Relaxed structures: TaNiSi

In TaNiSi, one Si atom in 8 was replaced by Al, Zn or Ge. All runs used one cell of 24 atoms, in which the atoms and the lattice relaxed.

TaNiSi (R-3m), relaxed in r2SCAN+SOC:
{"group": "R-3m", "cell": {"a": 3.865, "c": 20.881}, "sites": [["Ni", "6c", 0, 0, 0.2617], ["Si", "6c", 0, 0, 0.3729], ["Ta", "6c", 0, 0, 0.1218]]}

Al substituting for Si in TaNiSi (R-3m), 1 in 8, relaxed in r2SCAN:
{"group": "R3m", "cell": {"a": 7.766, "c": 20.873}, "sites": [["Al", "3a", 0, 0, 0.6321], ["Ni", "3a", 0, 0, 0.2606], ["Ni", "3a", 0, 0, 0.7477], ["Ni", "9b", 0.0009, 0.5005, 0.7375], ["Ni", "9b", 0.1687, 0.3374, 0.5935], ["Si", "3a", 0, 0, 0.3716], ["Si", "9b", 0.0005, 0.5003, 0.6262], ["Si", "9b", 0.0026, 0.5013, 0.3727], ["Ta", "3a", 0, 0, 0.1207], ["Ta", "3a", 0, 0, 0.8785], ["Ta", "9b", 0.0006, 0.5003, 0.8781], ["Ta", "9b", 0.0073, 0.5037, 0.1216]]}

Al substituting for Si in TaNiSi (R-3m), 1 in 8, relaxed in PBEsol:
{"group": "R3m", "cell": {"a": 7.742, "c": 20.783}, "sites": [["Al", "3a", 0, 0, 0.1314], ["Ni", "3a", 0, 0, 0.2473], ["Ni", "3a", 0, 0, 0.7609], ["Ni", "9b", 0.001, 0.5005, 0.2378], ["Ni", "9b", 0.1687, 0.3373, 0.0932], ["Si", "3a", 0, 0, 0.8721], ["Si", "9b", 0.0006, 0.5003, 0.1261], ["Si", "9b", 0.0027, 0.5014, 0.873], ["Ta", "3a", 0, 0, 0.3776], ["Ta", "3a", 0, 0, 0.6215], ["Ta", "9b", 0.0015, 0.5008, 0.3774], ["Ta", "9b", 0.0071, 0.5036, 0.6223]]}

Al substituting for Si in TaNiSi (R-3m), 1 in 8, relaxed in r2SCAN+SOC:
{"group": "R3m", "cell": {"a": 7.766, "c": 20.86}, "sites": [["Al", "3a", 0, 0, 0.3679], ["Ni", "3a", 0, 0, 0.2523], ["Ni", "3a", 0, 0, 0.7394], ["Ni", "9b", 0.004, 0.502, 0.7399], ["Ni", "9b", 0.1671, 0.3342, 0.5958], ["Si", "3a", 0, 0, 0.6284], ["Si", "9b", 0.1669, 0.3339, 0.7071], ["Si", "9b", 0.168, 0.3359, 0.9606], ["Ta", "3a", 0, 0, 0.1215], ["Ta", "3a", 0, 0, 0.8793], ["Ta", "9b", 0.167, 0.3339, 0.4553], ["Ta", "9b", 0.1703, 0.3406, 0.2117]]}

Zn substituting for Si in TaNiSi (R-3m), 1 in 8, relaxed in r2SCAN:
{"group": "R3m", "cell": {"a": 7.784, "c": 20.775}, "sites": [["Ni", "3a", 0, 0, 0.252], ["Ni", "3a", 0, 0, 0.759], ["Ni", "9b", 0.0014, 0.5007, 0.2374], ["Ni", "9b", 0.1707, 0.3414, 0.0927], ["Si", "3a", 0, 0, 0.8706], ["Si", "9b", 0.0041, 0.502, 0.8723], ["Si", "9b", 0.167, 0.334, 0.4593], ["Ta", "3a", 0, 0, 0.3788], ["Ta", "3a", 0, 0, 0.6208], ["Ta", "9b", 0.0099, 0.505, 0.6213], ["Ta", "9b", 0.1687, 0.3375, 0.7122], ["Zn", "3a", 0, 0, 0.1334]]}

Zn substituting for Si in TaNiSi (R-3m), 1 in 8, relaxed in PBEsol:
{"group": "R3m", "cell": {"a": 7.755, "c": 20.697}, "sites": [["Ni", "3a", 0, 0, 0.2511], ["Ni", "3a", 0, 0, 0.7592], ["Ni", "9b", 0.0016, 0.5008, 0.2377], ["Ni", "9b", 0.1706, 0.3411, 0.0925], ["Si", "3a", 0, 0, 0.8712], ["Si", "9b", 0.0047, 0.5023, 0.8725], ["Si", "9b", 0.167, 0.3339, 0.4592], ["Ta", "3a", 0, 0, 0.3778], ["Ta", "3a", 0, 0, 0.6217], ["Ta", "9b", 0.0094, 0.5047, 0.622], ["Ta", "9b", 0.1683, 0.3367, 0.7115], ["Zn", "3a", 0, 0, 0.1326]]}

Zn substituting for Si in TaNiSi (R-3m), 1 in 8, relaxed in r2SCAN+SOC:
{"group": "R3m", "cell": {"a": 7.786, "c": 20.755}, "sites": [["Ni", "3a", 0, 0, 0.2411], ["Ni", "3a", 0, 0, 0.7478], ["Ni", "9b", 0.0081, 0.5041, 0.2407], ["Ni", "9b", 0.1674, 0.3348, 0.0959], ["Si", "3a", 0, 0, 0.1294], ["Si", "9b", 0.0007, 0.5003, 0.8741], ["Si", "9b", 0.1687, 0.3375, 0.461], ["Ta", "3a", 0, 0, 0.3792], ["Ta", "3a", 0, 0, 0.6213], ["Ta", "9b", 0.0044, 0.5022, 0.6211], ["Ta", "9b", 0.1717, 0.3434, 0.7121], ["Zn", "3a", 0, 0, 0.8666]]}

Ge substituting for Si in TaNiSi (R-3m), 1 in 8, relaxed in r2SCAN:
{"group": "R3m", "cell": {"a": 7.759, "c": 20.886}, "sites": [["Ge", "3a", 0, 0, 0.8739], ["Ni", "3a", 0, 0, 0.2383], ["Ni", "3a", 0, 0, 0.7594], ["Ni", "9b", 0.0007, 0.5003, 0.7617], ["Ni", "9b", 0.0053, 0.5027, 0.239], ["Si", "3a", 0, 0, 0.1272], ["Si", "9b", 0.0002, 0.5001, 0.8731], ["Si", "9b", 0.0021, 0.501, 0.1263], ["Ta", "3a", 0, 0, 0.3779], ["Ta", "3a", 0, 0, 0.6218], ["Ta", "9b", 0.1677, 0.3353, 0.7117], ["Ta", "9b", 0.1678, 0.3355, 0.9555]]}

Ge substituting for Si in TaNiSi (R-3m), 1 in 8, relaxed in PBEsol:
{"group": "R3m", "cell": {"a": 7.738, "c": 20.782}, "sites": [["Ge", "3a", 0, 0, 0.1259], ["Ni", "3a", 0, 0, 0.2409], ["Ni", "3a", 0, 0, 0.7615], ["Ni", "9b", 0.167, 0.3339, 0.5718], ["Ni", "9b", 0.1692, 0.3384, 0.0941], ["Si", "3a", 0, 0, 0.8732], ["Si", "9b", 0.1667, 0.3334, 0.4599], ["Si", "9b", 0.1675, 0.3351, 0.2074], ["Ta", "3a", 0, 0, 0.3774], ["Ta", "3a", 0, 0, 0.6226], ["Ta", "9b", 0.0022, 0.5011, 0.6223], ["Ta", "9b", 0.0022, 0.5011, 0.3773]]}

Ge substituting for Si in TaNiSi (R-3m), 1 in 8, relaxed in r2SCAN+SOC:
{"group": "R3m", "cell": {"a": 7.759, "c": 20.874}, "sites": [["Ge", "3a", 0, 0, 0.1261], ["Ni", "3a", 0, 0, 0.2406], ["Ni", "3a", 0, 0, 0.7617], ["Ni", "9b", 0.167, 0.334, 0.5716], ["Ni", "9b", 0.1693, 0.3386, 0.0943], ["Si", "3a", 0, 0, 0.8729], ["Si", "9b", 0.1667, 0.3334, 0.4603], ["Si", "9b", 0.1677, 0.3354, 0.2071], ["Ta", "3a", 0, 0, 0.3782], ["Ta", "3a", 0, 0, 0.622], ["Ta", "9b", 0.002, 0.501, 0.6217], ["Ta", "9b", 0.0022, 0.5011, 0.3779]]}
